Relaxed structures: Au4SnBi

In Au4SnBi, one Bi atom in 4 was replaced by In or Pb. All runs used one cell of 24 atoms, in which the atoms and the lattice relaxed.

Au4SnBi (R3), relaxed in PBE (VASP):
{"group": "R3", "cell": {"a": 5.643, "c": 14.131}, "sites": [["Au", "3a", 0, 0, 0.6659], ["Au", "9b", 0.1151, 0.7817, 0.499], ["Bi", "3a", 0, 0, 0.2909], ["Sn", "3a", 0, 0, 0.046]]}

In substituting for Bi in Au4SnBi (R3), 1 in 4, relaxed in PBE (VASP):
24
Lattice="0.0018 6.501 4.6663 -5.6389 3.2533 -4.6723 -5.6384 -3.255 4.6705" pbc="T T T"
Sn -5.642 3.256 -3.885
In -5.646 3.256 -0.523
Au -8.807 1.398 0.037
Au -2.45 1.451 0.045
Au -5.65 6.925 0.04
Sn -5.774 0 0.603
Sn -2.751 4.752 0.604
Sn -8.403 4.987 0.606
Au -7.204 2.704 2.047
Au -5.322 4.874 2.042
Au -4.384 2.163 2.063
Au -8.161 0.01 2.454
Au -1.576 2.683 2.482
Au -7.188 7.036 2.451
Au -2.495 0.006 2.621
Au -10.016 2.146 2.628
Au -4.412 7.586 2.64
Bi -5.526 0.034 4.027
Bi -8.476 4.753 4.032
Bi -2.912 4.954 4.032
Au -5.649 3.259 4.476
Au -5.351 1.585 6.785
Au -7.226 3.813 6.799
Au -4.354 4.324 6.792

Pb substituting for Bi in Au4SnBi (R3), 1 in 4, relaxed in PBE (VASP):
{"group": "R3", "cell": {"a": 11.307, "c": 14.074}, "sites": [["Au", "3a", 0, 0, 0.6713], ["Au", "9b", 0.0544, 0.1659, 0.8389], ["Au", "9b", 0.0581, 0.6685, 0.8265], ["Au", "9b", 0.1105, 0.4437, 0.825], ["Au", "9b", 0.1687, 0.0603, 0.5055], ["Au", "9b", 0.1722, 0.349, 0.9971], ["Bi", "9b", 0.0003, 0.5072, 0.2906], ["Pb", "3a", 0, 0, 0.2966], ["Sn", "3a", 0, 0, 0.0452], ["Sn", "9b", 0.1616, 0.3371, 0.3786]]}
